IrRhGe2 (P21/c)

IrRhGe2 was modelled from IrGe (Pnma) by making a 2 + 2 superlattice of Ir and Rh (010) planes.

How was it computed?
We optimised the atoms and lattice with plane-wave r2SCAN in our DFT code, keeping the symmetry. We then ran the hybrid HISS (our DFT code) on the result. For comparison we relaxed it with the hybrid HSE06 (our DFT code) and the machine-learned potential PET-MAD-S 1.6.

Computing times, on virtual CPUs of a shared AMD EPYC server
Method | k-points | One run
r2SCAN (our DFT code) | 6×5×5 | 94 s on 2 CPUs
r2SCAN (VASP) | 6×5×5 | not given
HISS (our DFT code) | 6×5×5 | 68 s on 12 CPUs
HSE06 (our DFT code) | 6×5×5 | 73 s on 12 CPUs
PET-MAD-S 1.6 | n/a | under 1 s on 1 CPU
One run is the wall time to compute the 16-atom cell from scratch, at fixed geometry with those k-points, plus any analysis of its bands, orbitals and charges, which differs between methods.

HSE06 tends to make a metal's bands too wide and its moments too large, so a GGA is often nearer to measurement. HISS tends to make a metal's bands too wide and its moments too large, so a GGA is often nearer to measurement. HISS is a doubly range-separated hybrid on PBE, with exact exchange only at middle range. The density of states is a broadened average over interpolated bands, and can be 20% or more from the value at the Fermi level itself.

What does the calculation predict?
Method | Formation energy (eV/atom) | Volume per atom (Å³) | Bulk modulus (GPa) | Density of states within 0.4 eV of E_F (states/eV per atom)
r2SCAN | −0.447 | 15.32 | n/a | 0.47
HSE06 | −0.602 | 15.07 | n/a | 0.37
PET-MAD-S 1.6 | −0.454 | 15.51 | 152 | n/a
HISS | n/a | n/a | n/a | 0.36

It has no band gap in r2SCAN. It has none in HISS or HSE06 either.

What is known of its stability?
At 0 K, PBEsol in our DFT code finds no imaginary vibration at the zone centre.

Where are the atoms?
The crystal is monoclinic (P21/c). Its primitive cell in POSCAR format:
IrRhGe2
1.0
0 -5.6317 -0.0008
-6.3713 0 0
0 -0.0011 -6.8328
Ge Rh Ir
8 4 4
Direct
0.3075 0.9305 0.8736
0.3083 0.929 0.3771
0.6925 0.0695 0.6264
0.6917 0.071 0.1229
0.1925 0.4305 0.6264
0.1917 0.429 0.1229
0.8075 0.5695 0.8736
0.8083 0.571 0.3771
0.4957 0.2955 0.8745
0.5043 0.7045 0.6255
0.0043 0.7955 0.6255
0.9957 0.2045 0.8745
0.497 0.2933 0.3752
0.503 0.7067 0.1248
0.003 0.7933 0.1248
0.997 0.2067 0.3752